Relaxed structures: Sr2Nb2O7

In Sr2Nb2O7, a fraction x of the Nb atoms was replaced by Sb. Every composition used one cell of 22 atoms with 4 of these sites, and the atoms and the lattice relaxed.

Sr4Nb3SbO14 (Cm), relaxed in PBEsol (VASP):
{"group": "Cm", "cell": {"a": 27.202, "b": 3.952, "c": 5.684, "beta": 90.08}, "sites": [["Nb", "2a", 0.0556, 0.5, 0.4965], ["Nb", "2a", 0.3397, 0, 0.4753], ["Nb", "2a", 0.4443, 0, 0.9937], ["O", "2a", 0.0059, 0.5, 0.2455], ["O", "2a", 0.0484, 0, 0.5129], ["O", "2a", 0.0954, 0.5, 0.7891], ["O", "2a", 0.1059, 0.5, 0.2703], ["O", "2a", 0.1452, 0, 0.0178], ["O", "2a", 0.202, 0.5, 0.7304], ["O", "2a", 0.2108, 0.5, 0.2132], ["O", "2a", 0.2906, 0, 0.7007], ["O", "2a", 0.2985, 0, 0.2212], ["O", "2a", 0.3517, 0.5, 0.4921], ["O", "2a", 0.3971, 0, 0.7616], ["O", "2a", 0.4068, 0, 0.2784], ["O", "2a", 0.454, 0.5, 0.009], ["O", "2a", 0.4976, 0, 0.7432], ["Sb", "2a", 0.1572, 0.5, 0.9913], ["Sr", "2a", 0.0513, 0, 0.9968], ["Sr", "2a", 0.2106, 0, 0.4679], ["Sr", "2a", 0.284, 0.5, 0.9591], ["Sr", "2a", 0.4472, 0.5, 0.4975]]}

Sr2NbSbO7 (Cm), relaxed in PBEsol (VASP):
{"group": "Cm", "cell": {"a": 27.276, "b": 3.965, "c": 5.667, "beta": 90.05}, "sites": [["Nb", "2a", 0.16, 0.5, 0.0081], ["Nb", "2a", 0.4452, 0, 0.0052], ["O", "2a", 0.0003, 0.5, 0.7591], ["O", "2a", 0.0438, 0, 0.5048], ["O", "2a", 0.0958, 0.5, 0.2321], ["O", "2a", 0.0992, 0.5, 0.7632], ["O", "2a", 0.1503, 0, 0.006], ["O", "2a", 0.2047, 0.5, 0.2522], ["O", "2a", 0.2071, 0.5, 0.7737], ["O", "2a", 0.2924, 0, 0.2696], ["O", "2a", 0.295, 0, 0.7552], ["O", "2a", 0.3553, 0.5, 0.501], ["O", "2a", 0.3986, 0, 0.2548], ["O", "2a", 0.4019, 0, 0.7382], ["O", "2a", 0.4523, 0.5, 0.0046], ["O", "2a", 0.4969, 0, 0.2678], ["Sb", "2a", 0.0533, 0.5, 0.5042], ["Sb", "2a", 0.3425, 0, 0.5068], ["Sr", "2a", 0.0563, 0, 0.9996], ["Sr", "2a", 0.2152, 0, 0.5137], ["Sr", "2a", 0.2862, 0.5, 0.013], ["Sr", "2a", 0.4476, 0.5, 0.5037]]}

Sr2Sb2O7 (Cmc21), unstable to distortion according to a learned potential, relaxed in PBEsol (VASP):
{"group": "Cmc2_1", "cell": {"a": 3.979, "b": 27.321, "c": 5.683}, "sites": [["O", "4a", 0, 0.0445, 0.9991], ["O", "4a", 0, 0.1455, 0.4992], ["O", "4a", 0, 0.2912, 0.2144], ["O", "4a", 0, 0.2986, 0.727], ["O", "4a", 0, 0.3973, 0.2541], ["O", "4a", 0, 0.4078, 0.7929], ["O", "4a", 0, 0.4945, 0.22], ["Sb", "4a", 0, 0.3429, 0.9871], ["Sb", "4a", 0, 0.4461, 0.5017], ["Sr", "4a", 0, 0.0543, 0.5157], ["Sr", "4a", 0, 0.2147, 0.9704]]}
